Relaxed structures: TiFeB2

One point defect at a time was put into TiFeB2: B vacancy (9-fold site); Fe-on-Ti antisite. The perfect cell has 32 atoms. Its lattice was held, and the atoms relaxed.

A neutral B vacancy (9-fold site) in TiFeB2 (Pmn21), 32-atom cell, spin-polarized, not the ground state, relaxed in PBE:
31
Lattice="0 5.5831 4.3841 0 -5.5831 4.3841 6.0337 0 4.3841" pbc="T T T"
B 0.004 -1.455 2.643
Fe 1.508 -0.44 3.821
Fe 4.53 -0.433 3.82
B 3.021 1.086 3.972
Ti 3.05 -2.299 4.903
B 1.508 1.456 4.851
B 4.533 1.464 4.863
Ti 0.009 3.258 4.912
Ti 3.008 3.258 4.912
Fe 0.007 0.429 6.015
Fe 3.01 0.429 6.015
Fe 6.032 0.42 5.992
B 1.508 4.521 6.135
B 1.508 -1.125 6.151
B 4.53 -1.094 6.155
B 0.003 -1.46 7.035
B 3.014 -1.46 7.035
B 3.013 4.128 7.027
Ti 1.508 -3.294 7.089
Ti 4.526 -3.265 7.102
Ti 1.508 2.321 7.13
Ti 4.524 2.318 7.102
Fe 1.508 -0.367 8.201
Fe 4.52 -0.433 8.204
B 6.025 -4.504 8.35
B 3.026 1.08 8.35
B 6.03 1.086 8.356
B 4.518 1.464 9.247
Ti 6.001 -2.299 9.287
Fe 3.019 0.42 10.376
B 4.521 -1.094 10.539

A neutral Fe-on-Ti antisite in TiFeB2 (Pmn21), 32-atom cell, spin-polarized, not the ground state, relaxed in PBE:
32
Lattice="0 5.5831 4.3841 0 -5.5831 4.3841 6.0337 0 4.3841" pbc="T T T"
Fe 0.013 0.428 1.647
Fe 1.508 -0.441 3.817
Fe 4.532 -0.432 3.814
B 0.022 1.112 3.904
B 2.995 1.112 3.904
B 0 -4.471 3.997
B 1.508 1.484 4.789
B 4.502 1.467 4.829
B 1.508 -4.096 4.885
Ti 0 -2.33 4.925
Ti 3.017 -2.33 4.925
Ti 0.014 3.257 4.905
Ti 3.003 3.257 4.905
Fe 0.018 0.416 5.978
Fe 2.998 0.416 5.978
B 1.508 -1.13 6.181
B 4.523 -1.106 6.167
B 1.508 4.467 6.169
B 6.031 -1.482 7.04
B 3.02 4.101 7.04
Ti 4.529 -3.272 7.092
Fe 1.508 -3.171 7.131
B 0.014 -1.471 7.051
B 3.002 -1.471 7.051
Ti 1.508 2.303 7.102
Ti 4.521 2.312 7.092
Fe 1.508 -0.4 8.206
Fe 4.519 -0.432 8.198
B 3.017 1.112 8.381
B 4.549 1.467 9.213
Fe 3.004 0.428 10.415
B 4.527 -1.106 10.551
